Relaxed structures: AgNCO

In AgNCO, every Ag atom was replaced by Li or Cu. Each began in the structure of AgNCO, and the atoms and the lattice relaxed within its symmetry.

LiNCO (Cmcm), unstable to distortion according to a learned potential, relaxed in r2SCAN+D3(BJ) (VASP):
{"group": "Cmcm", "cell": {"a": 3.151, "b": 9.716, "c": 5.256}, "sites": [["C", "4c", 0, 0.2827, 0.75], ["Li", "4a", 0, 0, 0], ["N", "4c", 0, 0.1615, 0.75], ["O", "4c", 0, 0.4095, 0.75]]}

LiNCO (Cmcm), unstable to distortion according to a learned potential, relaxed in rev-vdW-DF2 (VASP):
{"group": "Cmcm", "cell": {"a": 3.203, "b": 9.788, "c": 5.332}, "sites": [["C", "4c", 0, 0.2814, 0.75], ["Li", "4a", 0, 0, 0], ["N", "4c", 0, 0.1605, 0.75], ["O", "4c", 0, 0.4081, 0.75]]}

LiNCO (Cmcm), unstable to distortion according to a learned potential, relaxed in HSE06+D3 (VASP):
{"group": "Cmcm", "cell": {"a": 3.236, "b": 9.701, "c": 5.343}, "sites": [["C", "4c", 0, 0.2799, 0.75], ["Li", "4a", 0, 0, 0], ["N", "4c", 0, 0.159, 0.75], ["O", "4c", 0, 0.4063, 0.75]]}

CuNCO (P21/m), relaxed in rev-vdW-DF2 (VASP):
{"group": "P2_1/m", "cell": {"a": 3.329, "b": 5.534, "c": 5.969, "beta": 91.78}, "sites": [["C", "2e", 0.2479, 0.75, 0.3918], ["Cu", "2a", 0, 0, 0], ["N", "2e", 0.1165, 0.75, 0.1995], ["O", "2e", 0.3771, 0.75, 0.5801]]}
